Relaxed structures: Li2TaNbO6

Biaxial strain was applied to Li2TaNbO6 in the (11-20) plane. Positive strain is tensile. The atoms and the rest of the lattice relaxed, so that the only stress is the imposed one.

Li2TaNbO6 (R3), +0.75% biaxial strain in the (11-20) plane, relaxed in PBEsol (VASP):
10
Lattice="-4.0189 2.746 2.5573 -0.4755 5.4921 0.0002 -4.0187 2.7459 -2.5568" pbc="T T T"
O -4.995 6.721 -1.551
O -4.75 3.979 -1.004
O -2.491 5.717 -0.626
Ta -0.018 0.04 0.006
Li -1.883 2.428 0.005
Nb -4.269 5.526 -0.006
Li -6.11 7.879 -0.003
O -6.269 5.723 0.634
O -4.119 7.391 0.919
O -3.883 4.641 1.63

Li2TaNbO6 (R3), +1.5% biaxial strain in the (11-20) plane, relaxed in PBEsol (VASP):
10
Lattice="-4.0489 2.7665 2.5459 -0.479 5.533 0.0004 -4.0484 2.7662 -2.5448" pbc="T T T"
Ta -4.059 2.813 -2.534
O -5.03 6.783 -1.54
O -4.783 4.02 -1.003
O -2.513 5.754 -0.618
Li -1.896 2.444 0.009
Nb -4.292 5.572 -0.012
Li -6.154 7.929 -0.006
O -6.321 5.762 0.627
O -4.157 7.44 0.919
O -3.92 4.669 1.618

Li2TaNbO6 (R3), +2.25% biaxial strain in the (11-20) plane, relaxed in PBEsol (VASP):
10
Lattice="-4.079 2.787 2.5348 -0.4826 5.5739 0.0004 -4.0782 2.7866 -2.5332" pbc="T T T"
Ta -4.081 2.838 -2.517
O -5.066 6.845 -1.529
O -4.816 4.063 -1.003
O -2.537 5.793 -0.61
Li -1.909 2.458 0.013
Nb -4.314 5.619 -0.017
Li -6.197 7.976 -0.007
O -6.374 5.802 0.621
O -4.195 7.49 0.92
O -3.956 4.696 1.606

Li2TaNbO6 (R3), +2.25% biaxial strain in the (11-20) plane, other dimensions held, relaxed in PBEsol (VASP):
10
Lattice="-4.0786 2.7868 2.5689 -0.4826 5.5739 0 -4.0786 2.7868 -2.5689" pbc="T T T"
Ta -4.089 2.83 -2.558
O -5.05 6.851 -1.544
O -4.799 4.069 -1.026
O -2.537 5.796 -0.599
Li -1.91 2.463 0.006
Nb -4.322 5.61 -0.011
Li -6.191 7.978 -0.003
O -6.374 5.805 0.608
O -4.205 7.486 0.944
O -3.967 4.692 1.614
